Relaxed structures: SrSnO3

In SrSnO3, one O atom in 18 (3-fold site) was replaced by C or Si. All runs used one cell of 30 atoms, in which the atoms and the lattice relaxed.

SrSnO3 (Imma), relaxed in r2SCAN+D3(BJ):
{"group": "Imma", "cell": {"a": 5.699, "b": 8.024, "c": 5.749}, "sites": [["O", "4e", 0, 0.25, 0.0737], ["O", "8g", 0.25, 0.0404, 0.75], ["Sn", "4a", 0, 0, 0], ["Sr", "4e", 0, 0.25, 0.5071]]}

C substituting for O (3-fold site) in SrSnO3 (Imma), 1 in 18, spin-polarized, relaxed in HSE06:
{"group": "Imm2", "cell": {"a": 8.134, "b": 17.214, "c": 5.765}, "sites": [["C", "2a", 0, 0, 0.8154], ["O", "2b", 0, 0.5, 0.1724], ["O", "4d", 0, 0.1633, 0.1747], ["O", "4d", 0, 0.3274, 0.8241], ["O", "8e", 0.1981, 0.4164, 0.5054], ["O", "8e", 0.2104, 0.2518, 0.4907], ["O", "8e", 0.2141, 0.0848, 0.5023], ["Sn", "4c", 0.2411, 0.5, 0.256], ["Sn", "8e", 0.2491, 0.3337, 0.7477], ["Sr", "2a", 0, 0, 0.2851], ["Sr", "2b", 0, 0.5, 0.7444], ["Sr", "4d", 0, 0.1732, 0.7381], ["Sr", "4d", 0, 0.3328, 0.2562]]}

C substituting for O (3-fold site) in SrSnO3 (Imma), 1 in 18, spin-polarized, relaxed in PBEsol:
{"group": "Imm2", "cell": {"a": 8.132, "b": 17.219, "c": 5.779}, "sites": [["C", "2a", 0, 0, 0.8199], ["O", "2b", 0, 0.5, 0.168], ["O", "4d", 0, 0.1622, 0.1673], ["O", "4d", 0, 0.3266, 0.8301], ["O", "8e", 0.1935, 0.4167, 0.5071], ["O", "8e", 0.2058, 0.2525, 0.4878], ["O", "8e", 0.2103, 0.0852, 0.5042], ["Sn", "4c", 0.2419, 0.5, 0.2573], ["Sn", "8e", 0.2493, 0.3336, 0.7473], ["Sr", "2a", 0, 0, 0.2862], ["Sr", "2b", 0, 0.5, 0.7444], ["Sr", "4d", 0, 0.1733, 0.736], ["Sr", "4d", 0, 0.3338, 0.2573]]}

C substituting for O (3-fold site) in SrSnO3 (Imma), 1 in 18, spin-polarized, relaxed in r2SCAN:
{"group": "Imm2", "cell": {"a": 8.142, "b": 17.235, "c": 5.781}, "sites": [["C", "2b", 0, 0.5, 0.1853], ["O", "2a", 0, 0, 0.8265], ["O", "4d", 0, 0.1726, 0.1764], ["O", "4d", 0, 0.3368, 0.8248], ["O", "8e", 0.1983, 0.0836, 0.4944], ["O", "8e", 0.2106, 0.2481, 0.5094], ["O", "8e", 0.2147, 0.4152, 0.4975], ["Sn", "4c", 0.2413, 0, 0.7439], ["Sn", "8e", 0.2491, 0.1664, 0.2523], ["Sr", "2a", 0, 0, 0.2544], ["Sr", "2b", 0, 0.5, 0.7167], ["Sr", "4d", 0, 0.1671, 0.7445], ["Sr", "4d", 0, 0.3271, 0.2615]]}

C substituting for O (3-fold site) in SrSnO3 (Imma), 1 in 18, spin-polarized, relaxed in r2SCAN+D3(BJ):
{"group": "Imm2", "cell": {"a": 8.115, "b": 17.178, "c": 5.766}, "sites": [["C", "2a", 0, 0, 0.8154], ["O", "2b", 0, 0.5, 0.173], ["O", "4d", 0, 0.1632, 0.1747], ["O", "4d", 0, 0.3275, 0.824], ["O", "8e", 0.1982, 0.4164, 0.5055], ["O", "8e", 0.2105, 0.2518, 0.4907], ["O", "8e", 0.2145, 0.0848, 0.5025], ["Sn", "4c", 0.2414, 0.5, 0.2561], ["Sn", "8e", 0.2491, 0.3336, 0.7477], ["Sr", "2a", 0, 0, 0.2826], ["Sr", "2b", 0, 0.5, 0.7458], ["Sr", "4d", 0, 0.1727, 0.7386], ["Sr", "4d", 0, 0.3329, 0.2552]]}

Si substituting for O (3-fold site) in SrSnO3 (Imma), 1 in 18, relaxed in HSE06:
30
Lattice="-0.1888 0 -5.8524 0 8.2682 0 8.6892 -4.1341 -2.6459" pbc="T T T"
Sn 8.458 0.033 -8.462
Sn 8.458 4.114 -8.462
O 8.494 -2.061 -8.093
O 4.317 0.219 -6.988
O 4.317 3.928 -6.988
O 7.206 0.426 -6.774
O 7.206 3.72 -6.774
Sr 2.444 2.073 -6.619
O 6.01 -2.061 -6.038
Sr 2.784 6.208 -5.816
Sr 8.406 -2.061 -5.546
Sn 5.658 -0.105 -5.505
Sn 5.658 4.252 -5.505
O 5.134 2.073 -4.585
O 1.315 -0.446 -4.521
O 1.315 4.592 -4.521
O 4.28 -0.749 -4.238
O 4.28 4.896 -4.238
Si 3.494 2.073 -4.063
O 7.021 -0.237 -3.907
O 7.021 4.384 -3.907
Sn 2.764 -0.127 -3.04
O 8.506 2.073 -3.033
Sn 2.764 4.274 -3.04
Sr 0.019 6.208 -2.891
Sr 5.723 -2.061 -2.646
O 2.624 6.208 -2.397
Sr 6.039 2.073 -2.305
O 1.172 0.287 -1.624
O 1.172 3.86 -1.624

Si substituting for O (3-fold site) in SrSnO3 (Imma), 1 in 18, relaxed in PBEsol:
30
Lattice="-0.1628 0 -5.8599 0 8.2762 0 8.7182 -4.1381 -2.6886" pbc="T T T"
Sn 8.514 0.027 -8.506
Sn 8.514 4.124 -8.506
O 4.347 0.281 -7.053
O 4.347 3.87 -7.053
O 7.271 0.438 -6.79
O 7.271 3.713 -6.79
Sr 2.437 2.075 -6.645
O 6.017 -2.063 -6.119
Sr 2.803 6.214 -5.819
Sr 8.408 -2.063 -5.575
Sn 5.689 -0.095 -5.547
Sn 5.689 4.246 -5.547
O -0.095 2.075 -5.408
O 5.197 2.075 -4.594
O 1.359 -0.47 -4.539
O 1.359 4.62 -4.539
O 4.292 -0.754 -4.285
O 4.292 4.905 -4.285
Si 3.544 2.075 -4.119
O 7.032 -0.295 -3.923
O 7.032 4.445 -3.923
O 8.51 2.075 -3.099
Sn 2.8 -0.114 -3.033
Sn 2.8 4.265 -3.033
Sr 0.074 6.214 -2.896
Sr 5.713 -2.063 -2.692
O 2.667 6.214 -2.384
Sr 6.086 2.075 -2.313
O 1.153 0.293 -1.65
O 1.153 3.858 -1.65

Si substituting for O (3-fold site) in SrSnO3 (Imma), 1 in 18, relaxed in r2SCAN:
30
Lattice="-0.1817 0 -5.8599 0 8.3059 0 8.6622 -4.1529 -2.6588" pbc="T T T"
Sn 8.449 0.035 -8.481
Sn 8.449 4.131 -8.481
O 8.458 -2.07 -8.129
O 4.275 0.186 -7.033
O 4.275 3.979 -7.033
O 7.171 0.437 -6.806
O 7.171 3.728 -6.806
Sr 2.46 2.083 -6.6
O 6.01 -2.07 -6.045
Sr 2.753 6.236 -5.815
Sr 8.417 -2.07 -5.582
Sn 5.634 -0.102 -5.53
Sn 5.634 4.268 -5.53
O 5.074 2.083 -4.652
O 1.313 -0.44 -4.501
O 1.313 4.605 -4.501
O 4.271 -0.764 -4.249
O 4.271 4.93 -4.249
Si 3.448 2.083 -4.021
O 6.998 -0.197 -3.921
O 6.998 4.362 -3.921
Sn 2.789 -0.132 -3.012
O 8.524 2.083 -3.041
Sn 2.789 4.297 -3.012
Sr 0.017 6.236 -2.892
Sr 5.741 -2.07 -2.659
Sr 6.033 2.083 -2.361
O 2.613 6.236 -2.394
O 1.187 0.298 -1.623
O 1.187 3.868 -1.623

Si substituting for O (3-fold site) in SrSnO3 (Imma), 1 in 18, relaxed in r2SCAN+D3(BJ):
30
Lattice="-0.1696 0 -5.8238 0 8.3247 0 8.5585 -4.1624 -2.6572" pbc="T T T"
Sn 8.375 0.032 -8.442
Sn 8.375 4.143 -8.442
O 8.275 -2.075 -8.132
O 4.174 0.065 -7.037
O 4.174 4.11 -7.037
O 7.041 0.465 -6.822
O 7.041 3.711 -6.822
Sr 2.56 2.088 -6.5
O 6.014 -2.075 -5.988
Sr 2.664 6.25 -5.752
Sr 8.435 -2.075 -5.606
Sn 5.561 -0.116 -5.531
Sn 5.561 4.291 -5.531
O 4.884 2.088 -4.762
O 1.277 -0.412 -4.412
O 1.277 4.587 -4.412
O 4.225 -0.776 -4.232
O 4.225 4.951 -4.232
O 6.918 -0.087 -3.928
Si 3.346 2.088 -3.886
O 6.918 4.262 -3.928
O 8.518 2.088 -3.028
Sn 2.806 -0.146 -2.929
Sn 2.806 4.321 -2.929
Sr -0.009 6.25 -2.881
Sr 5.728 -2.075 -2.66
Sr 5.993 2.088 -2.479
O 2.547 6.25 -2.372
O 1.231 0.343 -1.572
O 1.231 3.832 -1.572
